Magnetic moments of K2MnZnF6 (P4/mmm)

The starting structure is that of K2MgCuF6 (P4/mmm), with Cu replaced by Mn, and Mg replaced by Zn.

Method
VASP relaxed the atoms and the lattice in PBE+U, with PBE PAW potentials (F, K_sv, Mn_pv, Zn), a 520 eV cutoff, Gaussian smearing of 0.05 eV, U = 3.9 eV on Mn d and 4×4×3 k-points along the computed cell's own vectors. r2SCAN was run once at that geometry, with no U, from the same starting spins. The spins are collinear and spin–orbit coupling is left out, so no moment has an orbital part. An atom's moment is the part within a sphere round it, so the atoms' moments needn't add up to the cell's. In a test, such moments on V to Ni lay typically 0.2 to 0.4 μB from measured ordered moments. In a test, a search of spin orders like the one below ended with antiparallel spins for three in four known antiferromagnets, and with parallel ones for seven in eight ferromagnets.

Computing times, on virtual CPUs of a shared server
Method | k-points | Work | Runs | Total CPU time
PBE+U (VASP) | 4×4×3 | 1 cell of 20 atoms, relaxed | 8 | 3.3 h
r2SCAN (VASP) | 4×4×3 | 1 cell of 20 atoms, fixed geometry | 1 | 50 min
A total includes any relaxation, mostly from another method's geometry, and further runs for band edges, spin states, other properties or references, whose cells and meshes can differ.

The PBE+U formation energy is against the pure elements, each relaxed by the same method but with no U on Mn. It includes the fitted corrections of Wang et al. (2021) that the Materials Project uses: −0.462 eV for each F and −1.668 eV for each Mn. In a test on known compounds, such values lay typically 0.05 eV per atom from measured enthalpies, and over 0.18 in one case of ten. It doesn't show whether the crystal is stable against other compounds.

Structure
The crystal is tetragonal (P4/mmm). Its 20-atom cell in POSCAR format:
K2MnZnF6
1.0
-4.2051 -4.2051 0
-4.2051 4.2051 0
0 0 -8.3714
F K Mn Zn
12 4 2 2
Direct
0 0 0.7424
0 0 0.2576
0.75 0.25 0
0.75 0.25 0.5
0.75 0.75 0
0.75 0.75 0.5
0.5 0.5 0.7424
0.5 0.5 0.2576
0.25 0.75 0
0.25 0.75 0.5
0.25 0.25 0
0.25 0.25 0.5
0.5 0 0.7418
0.5 0 0.2582
0 0.5 0.7418
0 0.5 0.2582
0 0 0
0.5 0.5 0
0 0 0.5
0.5 0.5 0.5

Spin moments in μB, in the same order of atoms:
PBE+U: 0.02 0.02 0.00 0.00 0.00 0.00 −0.02 −0.02 0.00 0.00 0.00 0.00 0.00 0.00 0.00 0.00 4.65 −4.65 0.01 −0.01
r2SCAN: 0.02 0.02 0.00 0.00 0.00 0.00 −0.02 −0.02 0.00 0.00 0.00 0.00 0.00 0.00 0.00 0.00 4.59 −4.59 0.01 −0.01

Results
Property | Method and value
Net spin moment of the 20-atom cell | PBE+U gives 0.00 μB, r2SCAN gives 0.00 μB
Formation energy | PBE+U gives −2.930 eV/atom
Volume | PBE+U gives 14.80 Å³ per atom

In PBE+U the state given has antiparallel spins that cancel, and a gap at the computed k-points. Its spins started with sizes of 5 μB on Mn. The cell was doubled to hold this order. The crystal was first relaxed from a start with parallel spins, and two other patterns of signs were then tried at that geometry. The lower lay 17 meV per atom of Mn below the first state, so it was relaxed in its turn and is the one given. The first had parallel spins, with a net moment of 10.00 μB for this cell. An order that wasn't tried may lie lower. The relaxation kept the symmetry of the atoms and their starting spins. Any distortions of under 0.02 Å were then averaged out.